Relaxed structures: Sr2PdO3

In Sr2PdO3, every O atom was replaced by S or Se. Each began in the structure of Sr2PdO3, and the atoms and the lattice relaxed within its symmetry.

Sr2PdO3 (Immm), relaxed in TPSS (VASP):
{"group": "Immm", "cell": {"a": 3.542, "b": 4.02, "c": 12.855}, "sites": [["O", "2d", 0, 0.5, 0], ["O", "4i", 0, 0, 0.1604], ["Pd", "2a", 0, 0, 0], ["Sr", "4i", 0, 0, 0.3531]]}

Sr2PdS3 (Immm), unstable to distortion according to a learned potential, relaxed in r2SCAN (VASP):
{"group": "Immm", "cell": {"a": 4.067, "b": 4.667, "c": 15.197}, "sites": [["Pd", "2a", 0, 0, 0], ["S", "2d", 0, 0.5, 0], ["S", "4i", 0, 0, 0.1578], ["Sr", "4i", 0, 0, 0.3543]]}

Sr2PdS3 (Immm), unstable to distortion according to a learned potential, relaxed in PBEsol (VASP):
{"group": "Immm", "cell": {"a": 4.012, "b": 4.621, "c": 14.99}, "sites": [["Pd", "2a", 0, 0, 0], ["S", "2d", 0, 0.5, 0], ["S", "4i", 0, 0, 0.158], ["Sr", "4i", 0, 0, 0.3542]]}

Sr2PdS3 (Immm), unstable to distortion according to a learned potential, relaxed in TPSS (VASP):
{"group": "Immm", "cell": {"a": 4.057, "b": 4.683, "c": 15.228}, "sites": [["Pd", "2a", 0, 0, 0], ["S", "2d", 0, 0.5, 0], ["S", "4i", 0, 0, 0.1581], ["Sr", "4i", 0, 0, 0.3543]]}

Sr2PdSe3 (Immm), unstable to distortion according to a learned potential, relaxed in PBEsol (VASP):
{"group": "Immm", "cell": {"a": 4.138, "b": 4.865, "c": 15.658}, "sites": [["Pd", "2a", 0, 0, 0], ["Se", "2d", 0, 0.5, 0], ["Se", "4i", 0, 0, 0.1587], ["Sr", "4i", 0, 0, 0.3545]]}

Sr2PdSe3 (Immm), unstable to distortion according to a learned potential, relaxed in TPSS (VASP):
{"group": "Immm", "cell": {"a": 4.189, "b": 4.93, "c": 15.905}, "sites": [["Pd", "2a", 0, 0, 0], ["Se", "2d", 0, 0.5, 0], ["Se", "4i", 0, 0, 0.1587], ["Sr", "4i", 0, 0, 0.3546]]}
